Relaxed structures: MnCoPd3Ni3

In MnCoPd3Ni3, every Ni atom was replaced by Fe, Cu or Pt. Each began in the structure of MnCoPd3Ni3, and the atoms and the lattice relaxed within its symmetry.

MnCoPd3Pt3 (Pmm2), held on the lattice of MnCoPd3Ni3, spin-polarized, relaxed in PBE (VASP):
{"group": "Pmm2", "cell": {"a": 3.689, "b": 3.763, "c": 7.518}, "sites": [["Co", "1a", 0, 0, 0.5004], ["Mn", "1a", 0, 0, 0.9991], ["Pd", "1c", 0.5, 0, 0.7473], ["Pd", "1d", 0.5, 0.5, 0.5012], ["Pd", "1d", 0.5, 0.5, 0.9988], ["Pt", "1b", 0, 0.5, 0.2524], ["Pt", "1b", 0, 0.5, 0.7473], ["Pt", "1c", 0.5, 0, 0.2534]]}
